In3GaAl2Sb3As3 (Pm)

In3GaAl2Sb3As3 was derived from In3GaAl2Sb6 (P-4m2; itself made from InAlSb2 by substitution) by making a 2 + 2 superlattice of Sb and As (100) planes.

Method
We optimised the atoms and lattice with plane-wave PBEsol in VASP, keeping the symmetry. We then ran r2SCAN (VASP) on the result. For comparison we relaxed it with the machine-learned potential MACE-MPA-0.

Computing times, on virtual CPUs of a shared server
Method | k-points | One run
PBEsol (VASP) | 5×2×1 | 8.6 min on 2 CPUs
r2SCAN (VASP) | 5×2×1 | 9.2 min on 6 CPUs
MACE-MPA-0 | n/a | 1 s on 1 CPU
One run is the wall time to compute the 24-atom cell from scratch, at fixed geometry with those k-points, plus any analysis of its bands, orbitals and charges, which differs between methods.

Properties
Property | Method and value
Band gap (eV) | PBEsol gives 0.00, r2SCAN gives 0.36
Formation energy (eV/atom) | PBEsol gives −0.151, MACE-MPA-0 gives −0.211
Volume per atom (Å³) | PBEsol gives 28.52, MACE-MPA-0 gives 29.48
Bulk modulus (GPa) | MACE-MPA-0 gives 50

It has no band gap in PBEsol.

Stability
At 0 K, MACE-MPA-0 finds no imaginary vibration in a supercell of 48 atoms.

Structure
The crystal is monoclinic (Pm). Its primitive cell in fractional coordinates:
a, b, c = 4.317, 8.723, 18.175 Å; α, β, γ = 89.98°, 90°, 90°
Al 0 0.9843 0.3397
Al 0 0.5126 0.328
Al 0 0.9839 0.6728
Al 0 0.5126 0.6616
Ga 0 0.9852 0.0056
Ga 0 0.5115 0.9952
In 0.5 0.7391 0.1609
In 0.5 0.2646 0.1733
In 0.5 0.7386 0.4946
In 0.5 0.2649 0.5066
In 0.5 0.7385 0.8281
In 0.5 0.2647 0.84
As 0 0.7418 0.0764
As 0.5 0.5103 0.2565
As 0 0.7407 0.4098
As 0.5 0.51 0.5902
As 0 0.7409 0.7433
As 0.5 0.5097 0.9231
Sb 0 0.2544 0.0765
Sb 0.5 0.9937 0.255
Sb 0 0.2554 0.4098
Sb 0.5 0.9938 0.5881
Sb 0 0.2547 0.7431
Sb 0.5 0.9939 0.9219